Relaxed structures: Mn2AlSi

One point defect at a time was put into Mn2AlSi: Al vacancy; Mn vacancy. The perfect cell has 32 atoms. Its lattice was held, and the atoms relaxed.

A neutral Al vacancy in Mn2AlSi (P4/mmm), 32-atom cell, spin-polarized, relaxed in r2SCAN:
{"group": "I4/mmm", "cell": {"a": 8.256, "c": 10.934}, "sites": [["Al", "2b", 0, 0, 0.5], ["Al", "4c", 0, 0.5, 0], ["Al", "8h", 0.2355, 0.2355, 0.5], ["Mn", "16n", 0, 0.2367, 0.1244], ["Mn", "16n", 0, 0.2552, 0.3604], ["Si", "4d", 0, 0.5, 0.25], ["Si", "4e", 0, 0, 0.265], ["Si", "8f", 0.25, 0.25, 0.25]]}

A neutral Al vacancy in Mn2AlSi (P4/mmm), 32-atom cell, spin-polarized, relaxed in PBEsol:
{"group": "I4/mmm", "cell": {"a": 8.136, "c": 11.139}, "sites": [["Al", "2b", 0, 0, 0.5], ["Al", "4c", 0, 0.5, 0], ["Al", "8h", 0.2398, 0.2398, 0.5], ["Mn", "16n", 0, 0.2383, 0.1263], ["Mn", "16n", 0, 0.2539, 0.3605], ["Si", "4d", 0, 0.5, 0.25], ["Si", "4e", 0, 0, 0.2587], ["Si", "8f", 0.25, 0.25, 0.25]]}

A neutral Mn vacancy in Mn2AlSi (P4/mmm), 32-atom cell, spin-polarized, relaxed in r2SCAN (doubtful):
{"group": "I4mm", "cell": {"a": 8.256, "c": 10.934}, "sites": [["Al", "8d", 0, 0.2387, 0.0028], ["Al", "8d", 0, 0.2524, 0.4914], ["Mn", "2a", 0, 0, 0.3631], ["Mn", "2a", 0, 0, 0.6297], ["Mn", "2a", 0, 0, 0.8635], ["Mn", "4b", 0, 0.5, 0.1332], ["Mn", "4b", 0, 0.5, 0.361], ["Mn", "8c", 0.2404, 0.2404, 0.6336], ["Mn", "8c", 0.2495, 0.2495, 0.8661], ["Si", "8d", 0, 0.2361, 0.2495], ["Si", "8d", 0, 0.2494, 0.7614]]}

A neutral Mn vacancy in Mn2AlSi (P4/mmm), 32-atom cell, spin-polarized, relaxed in PBEsol:
{"group": "I4mm", "cell": {"a": 8.136, "c": 11.139}, "sites": [["Al", "8d", 0, 0.2446, 0.0021], ["Al", "8d", 0, 0.2511, 0.4972], ["Mn", "2a", 0, 0, 0.3658], ["Mn", "2a", 0, 0, 0.6353], ["Mn", "2a", 0, 0, 0.8581], ["Mn", "4b", 0, 0.5, 0.1365], ["Mn", "4b", 0, 0.5, 0.3632], ["Mn", "8c", 0.2449, 0.2449, 0.6362], ["Mn", "8c", 0.25, 0.25, 0.8639], ["Si", "8d", 0, 0.2416, 0.2488], ["Si", "8d", 0, 0.2533, 0.753]]}
